Relaxed structures: MgWPt2

One point defect at a time was put into MgWPt2: Mg vacancy; Pt-on-Mg antisite; Pt vacancy. The perfect cell has 32 atoms. Its lattice was held, and the atoms relaxed.

MgWPt2 (P4/mmm), relaxed in PBEsol:
{"group": "P4/mmm", "cell": {"a": 2.788, "c": 7.87}, "sites": [["Mg", "1a", 0, 0, 0], ["Pt", "2h", 0.5, 0.5, 0.2579], ["W", "1b", 0, 0, 0.5]]}

MgWPt2 (P4/mmm), relaxed in r2SCAN+D3(BJ)+SOC:
{"group": "P4/mmm", "cell": {"a": 2.782, "c": 7.838}, "sites": [["Mg", "1a", 0, 0, 0], ["Pt", "2h", 0.5, 0.5, 0.255], ["W", "1b", 0, 0, 0.5]]}

A neutral Mg vacancy in MgWPt2 (P4/mmm), 32-atom cell, relaxed in r2SCAN:
{"group": "I4/mmm", "cell": {"a": 7.915, "c": 15.769}, "sites": [["Mg", "2b", 0, 0, 0.5], ["Mg", "4c", 0, 0.5, 0], ["Mg", "8h", 0.2261, 0.2261, 0], ["Pt", "16n", 0, 0.2502, 0.1313], ["Pt", "16n", 0, 0.2506, 0.3732], ["W", "4d", 0, 0.5, 0.25], ["W", "4e", 0, 0, 0.2512], ["W", "8f", 0.25, 0.25, 0.25]]}

A neutral Mg vacancy in MgWPt2 (P4/mmm), 32-atom cell, relaxed in PBEsol:
{"group": "I4/mmm", "cell": {"a": 7.885, "c": 15.74}, "sites": [["Mg", "2b", 0, 0, 0.5], ["Mg", "4c", 0, 0.5, 0], ["Mg", "8h", 0.2259, 0.2259, 0], ["Pt", "16n", 0, 0.2501, 0.1318], ["Pt", "16n", 0, 0.2507, 0.3723], ["W", "4d", 0, 0.5, 0.25], ["W", "4e", 0, 0, 0.2512], ["W", "8f", 0.25, 0.25, 0.25]]}

A neutral Mg vacancy in MgWPt2 (P4/mmm), 32-atom cell, relaxed in r2SCAN+D3(BJ)+SOC:
{"group": "I4/mmm", "cell": {"a": 7.868, "c": 15.676}, "sites": [["Mg", "2b", 0, 0, 0.5], ["Mg", "4c", 0, 0.5, 0], ["Mg", "8h", 0.2273, 0.2273, 0], ["Pt", "16n", 0, 0.25, 0.1303], ["Pt", "16n", 0, 0.2506, 0.374], ["W", "4d", 0, 0.5, 0.25], ["W", "4e", 0, 0, 0.2512], ["W", "8f", 0.25, 0.25, 0.25]]}

A neutral Pt-on-Mg antisite in MgWPt2 (P4/mmm), 32-atom cell, relaxed in r2SCAN:
{"group": "I4/mmm", "cell": {"a": 7.915, "c": 15.769}, "sites": [["Mg", "2b", 0, 0, 0.5], ["Mg", "4c", 0, 0.5, 0], ["Mg", "8h", 0.2407, 0.2407, 0], ["Pt", "2a", 0, 0, 0], ["Pt", "16n", 0, 0.2487, 0.1307], ["Pt", "16n", 0, 0.2507, 0.3734], ["W", "4d", 0, 0.5, 0.25], ["W", "4e", 0, 0, 0.2531], ["W", "8f", 0.25, 0.25, 0.25]]}

A neutral Pt-on-Mg antisite in MgWPt2 (P4/mmm), 32-atom cell, relaxed in PBEsol:
{"group": "I4/mmm", "cell": {"a": 7.885, "c": 15.74}, "sites": [["Mg", "2b", 0, 0, 0.5], ["Mg", "4c", 0, 0.5, 0], ["Mg", "8h", 0.2413, 0.2413, 0], ["Pt", "2a", 0, 0, 0], ["Pt", "16n", 0, 0.2485, 0.1309], ["Pt", "16n", 0, 0.2508, 0.3724], ["W", "4d", 0, 0.5, 0.25], ["W", "4e", 0, 0, 0.2528], ["W", "8f", 0.25, 0.25, 0.25]]}

A neutral Pt-on-Mg antisite in MgWPt2 (P4/mmm), 32-atom cell, relaxed in r2SCAN+D3(BJ)+SOC:
{"group": "I4/mmm", "cell": {"a": 7.868, "c": 15.676}, "sites": [["Mg", "2b", 0, 0, 0.5], ["Mg", "4c", 0, 0.5, 0], ["Mg", "8h", 0.2415, 0.2415, 0], ["Pt", "2a", 0, 0, 0], ["Pt", "16n", 0, 0.2488, 0.1299], ["Pt", "16n", 0, 0.2506, 0.3741], ["W", "4d", 0, 0.5, 0.25], ["W", "4e", 0, 0, 0.2531], ["W", "8f", 0.25, 0.25, 0.25]]}

A neutral Pt vacancy in MgWPt2 (P4/mmm), 32-atom cell, relaxed in r2SCAN:
{"group": "I4mm", "cell": {"a": 7.915, "c": 15.769}, "sites": [["Mg", "8d", 0, 0.2508, 0.0017], ["Mg", "8d", 0, 0.2513, 0.5], ["Pt", "2a", 0, 0, 0.3756], ["Pt", "2a", 0, 0, 0.6257], ["Pt", "2a", 0, 0, 0.8762], ["Pt", "4b", 0, 0.5, 0.1297], ["Pt", "4b", 0, 0.5, 0.3679], ["Pt", "8c", 0.2484, 0.2484, 0.1292], ["Pt", "8c", 0.2499, 0.2499, 0.3714], ["W", "8d", 0, 0.239, 0.2472], ["W", "8d", 0, 0.2417, 0.75]]}

A neutral Pt vacancy in MgWPt2 (P4/mmm), 32-atom cell, relaxed in PBEsol:
{"group": "I4mm", "cell": {"a": 7.885, "c": 15.74}, "sites": [["Mg", "8d", 0, 0.2504, 0.0017], ["Mg", "8d", 0, 0.2509, 0.5001], ["Pt", "2a", 0, 0, 0.3735], ["Pt", "2a", 0, 0, 0.6276], ["Pt", "2a", 0, 0, 0.8744], ["Pt", "4b", 0, 0.5, 0.1298], ["Pt", "4b", 0, 0.5, 0.3681], ["Pt", "8c", 0.2486, 0.2486, 0.1299], ["Pt", "8c", 0.2499, 0.2499, 0.3707], ["W", "8d", 0, 0.2419, 0.2475], ["W", "8d", 0, 0.2446, 0.75]]}

A neutral Pt vacancy in MgWPt2 (P4/mmm), 32-atom cell, relaxed in r2SCAN+D3(BJ)+SOC:
{"group": "I4mm", "cell": {"a": 7.868, "c": 15.676}, "sites": [["Mg", "8d", 0, 0.2502, 0.002], ["Mg", "8d", 0, 0.2513, 0.4999], ["Pt", "2a", 0, 0, 0.3755], ["Pt", "2a", 0, 0, 0.6254], ["Pt", "2a", 0, 0, 0.8766], ["Pt", "4b", 0, 0.5, 0.1287], ["Pt", "4b", 0, 0.5, 0.369], ["Pt", "8c", 0.2486, 0.2486, 0.1286], ["Pt", "8c", 0.2499, 0.2499, 0.372], ["W", "8d", 0, 0.2405, 0.2471], ["W", "8d", 0, 0.2433, 0.7499]]}
